Relaxed structures: Mo2GaC

The amount of N in Mo2GaC was varied, by putting it in place of one C atom in cells of 32 and 16 atoms. In each cell the atoms and the lattice relaxed.

N substituting for C in Mo2GaC (P63/mmc), 12.5% N, relaxed in PBEsol (Quantum ESPRESSO):
{"group": "P-3m1", "cell": {"a": 6.052, "c": 13.086}, "sites": [["C", "1b", 0, 0, 0.5], ["C", "3e", 0, 0.5, 0], ["C", "3f", 0, 0.5, 0.5], ["Ga", "2d", "1/3", "2/3", 0.2494], ["Ga", "6i", 0.1665, 0.3331, 0.7498], ["Mo", "2d", "1/3", "2/3", 0.5886], ["Mo", "2d", "1/3", "2/3", 0.9107], ["Mo", "6i", 0.1666, 0.3331, 0.411], ["Mo", "6i", 0.1666, 0.3333, 0.0883], ["N", "1a", 0, 0, 0]]}

N substituting for C in Mo2GaC (P63/mmc), 25% N, relaxed in PBEsol (Quantum ESPRESSO):
16
Lattice="2.6281 0 -1.5174 -2.6281 0 -1.5174 0 26.0485 0" pbc="T T T"
Mo -0.876 1.122 -1.517
Ga 0.876 3.234 -1.517
Mo -0.876 5.347 -1.517
Mo 0.876 7.663 -1.517
Ga -0.876 9.764 -1.517
Mo 0.876 11.866 -1.517
Mo -0.876 14.183 -1.517
Ga 0.876 16.285 -1.517
Mo -0.876 18.386 -1.517
Mo 0.876 20.702 -1.517
Ga -0.876 22.815 -1.517
Mo 0.876 24.927 -1.517
N 0 0 0
C 0 6.502 0
C 0 13.024 0
C 0 19.547 0

N substituting for C in Mo2GaC (P63/mmc), 25% N, relaxed in r2SCAN (VASP):
16
Lattice="2.654 0 -1.5323 -2.654 0 -1.5323 0 26.0688 0" pbc="T T T"
Mo -0.885 1.129 -1.532
Ga 0.885 3.239 -1.532
Mo -0.885 5.356 -1.532
Mo 0.885 7.675 -1.532
Ga -0.885 9.773 -1.532
Mo 0.885 11.875 -1.532
Mo -0.885 14.194 -1.532
Ga 0.885 16.295 -1.532
Mo -0.885 18.394 -1.532
Mo 0.885 20.713 -1.532
Ga -0.885 22.83 -1.532
Mo 0.885 24.94 -1.532
N 0 0 0
C 0 6.511 0
C 0 13.034 0
C 0 19.558 0
